Crystal record: LiFeS2 (I41/amd)

LiFeS2 was built from LiFeO2 (I41/amd) by replacing O by S.

Structure relaxed by PBEsol in the program VASP. Also run on that structure: r2SCAN (VASP).

Computing times, on virtual CPUs of a shared Intel Xeon server
Method | k-points | One run
PBEsol (VASP) | 10×10×10 | 2.5 min on 4 CPUs
r2SCAN (VASP) | 10×10×10 | 15 min on 6 CPUs
One run is the wall time to compute the 8-atom cell from scratch, at fixed geometry with those k-points, plus any analysis of its bands, orbitals and charges, which differs between methods.

A machine-learned potential finds that this structure, once disturbed, distorts and gains at least 16 meV per atom. The formation energy's elemental references include the S8 molecule. The density of states is a broadened average over interpolated bands, and can be 20% or more from the value at the Fermi level itself. Bulk LiFeS2 was computed with parallel spins. At its relaxed geometry under PBEsol, the lower of two antiparallel starts ends within 15 meV per magnetic atom, so the true order is left open.

The crystal is tetragonal (I41/amd). Its primitive cell in POSCAR format:
LiFeS2
1.0
-2.3836 2.3836 5.0238
2.3836 -2.3836 5.0238
2.3836 2.3836 -5.0238
Li S Fe
2 4 2
Direct
0.5 0.5 0
0.25 0.75 0.5
0.7763 0.7763 0
0.5263 0.0263 0.5
0.9737 0.4737 0.5
0.2237 0.2237 0
0.75 0.25 0.5
0 0 0

Method | Formation energy (eV/atom) | Spin moment per atom (μB) | Volume per atom (Å³) | Density of states at E_F (states/eV per atom)
PBEsol | −0.663 | 0.63 | 14.27 | 0.83
r2SCAN | n/a | 0.81 | n/a | 0.41

It has no band gap in PBEsol, and the states at the Fermi level are mainly Fe d. Local-orbital PBEsol in the program CP2K has no result, as it didn't converge within the allowed steps.